Tetragonal Zr2NiZn from first principles

This crystal was derived from Zr2AuZn (P4/mmm) by replacing Au by Ni.

Method
r2SCAN: meta-GGA DFT (our DFT code), gave the structure
HSE06: hybrid DFT (our DFT code), relaxed for itself
PBEsol: plane-wave DFT (our DFT code), relaxed for itself
SevenNet-0: machine-learned potential, relaxed for itself

Computing times, on virtual CPUs of a shared AMD EPYC server
Method | k-points | One run
r2SCAN (our DFT code) | 12×12×5 | 29 s on 1 CPU
PBEsol (our DFT code) | 12×12×5 | 26 s on 1 CPU
TPSS (VASP) | 12×12×5 | not given
mBEEF (VASP) | 12×12×5 | not given
HSE06 (our DFT code) | 10×10×4 | 57 s on 2 CPUs
HSE12s (our DFT code) | 10×10×4 | 54 s on 2 CPUs
SevenNet-0 | n/a | under 1 s on 1 CPU
One run is the wall time to compute the 4-atom cell from scratch, at fixed geometry with those k-points, plus any analysis of its bands, orbitals and charges, which differs between methods.

The cell's proportions changed by 27% as it relaxed. A machine-learned potential finds that this structure, once disturbed, distorts and gains at least 16 meV per atom. The properties listed below are for a state with no moment on Ni. The Fermi velocity is from interpolated bands, which at times puts it 10 to 20% too low. HSE06 tends to make a metal's bands too wide and its moments too large, so a GGA is often nearer to measurement. The density of states is a broadened average over interpolated bands, and can be 20% or more from the value at the Fermi level itself.

Structure
Tetragonal, P4/mmm (No. 123), with a = 3.277 Å, c = 6.439 Å
Zn 1d (1/2, 1/2, 1/2)
Zr 2g (0, 0, 0.240)
Ni 1c (1/2, 1/2, 0)

Properties
Property | r2SCAN | HSE06 | PBEsol | SevenNet-0
Formation energy (eV/atom) | −0.291 | −0.245 | −0.308 | −0.326
Volume per atom (Å³) | 17.29 | 17.34 | 16.83 | 17.49
Bulk modulus (GPa) | n/a | 125 | 133 | 131
Density of states at E_F (states/eV per atom) | 1.03 | 0.88 | 1.01 | n/a
Shear modulus (GPa) | n/a | n/a | 30 | 19
Debye temperature from elasticity (K) | n/a | n/a | 261 | 209
Highest phonon at Γ (cm⁻¹) | 209 | n/a | 208 | 178
Mean Fermi velocity (10⁵ m/s) | 2.7 | 3.2 | 2.7 | n/a

It has no band gap in r2SCAN, and the states at the Fermi level are mainly Zr d and Ni d. It has none in HSE06 or HSE12s either.

Stability
At 0 K, r2SCAN finds no imaginary vibration at the zone centre, though the hybrid HSE12s in our DFT code finds it unstable, with imaginary vibration at the zone centre (down to 45i cm⁻¹).